SrGeTi2O6 (P4mm)

This crystal was built from PbTiO3 (P4mm) by replacing 50% of the Pb by Sr in an ordered pattern, then rearranging the Sr and Pb atoms into a pattern of space group P4mm, then replacing Pb by Ge.

We optimised the atoms and lattice with plane-wave PBEsol in VASP, keeping the symmetry. We then ran G0W0@PBE (VASP) on the result. For comparison we relaxed it with the machine-learned potential MACE-MPA-0.

Computing times, on virtual CPUs of a shared server
Method | k-points | One run
PBEsol (VASP) | 4×4×6 | 3 min on 1 CPU
r2SCAN (VASP) | 4×4×6 | 13 min on 1 CPU
HSE03 (VASP) | 3×3×3 | 5.5 min on 6 CPUs
G0W0@PBE (VASP) | 2×2×3 | 18 min on 16 CPUs
MACE-MPA-0 | n/a | under 1 s on 1 CPU
One run is the wall time to compute the 10-atom cell from scratch, at fixed geometry with those k-points, plus any analysis of its bands, orbitals and charges, which differs between methods.

The G0W0@PBE gap is rough, as its k-mesh is coarse. A static permittivity above about 25 can be sensitive to the pseudopotential for Ti. Programs then differ by 10 to 40%, and two that agree can share an error.

Band gap (eV): PBEsol gives 1.18, G0W0@PBE gives 2.97
Formation energy (eV/atom): PBEsol gives −2.781, MACE-MPA-0 gives −2.844
Volume per atom (Å³): PBEsol gives 12.84, MACE-MPA-0 gives 14.11
Mean static permittivity: PBEsol gives 65.9

In PBEsol the gap is indirect; the valence edge is mainly O p and Ge s; the conduction edge is mainly Ti d. RPBE in the program Quantum ESPRESSO has no result, as it relaxes the parent to another structure.

At 0 K, PBEsol finds no imaginary vibration at the zone centre.

data_SrGeTi2O6
_symmetry_space_group_name_H-M 'P4mm'
_symmetry_Int_Tables_number 99
_cell_length_a 5.317
_cell_length_b 5.317
_cell_length_c 4.54
_cell_angle_alpha 90
_cell_angle_beta 90
_cell_angle_gamma 90
loop_
_atom_site_label
_atom_site_fract_x
_atom_site_fract_y
_atom_site_fract_z
O1 0.246 0.246 0.4764
O2 0 0.5 0.973
Ti1 0 0.5 0.5922
Sr1 0.5 0.5 0.1015
Ge1 0 0 0.243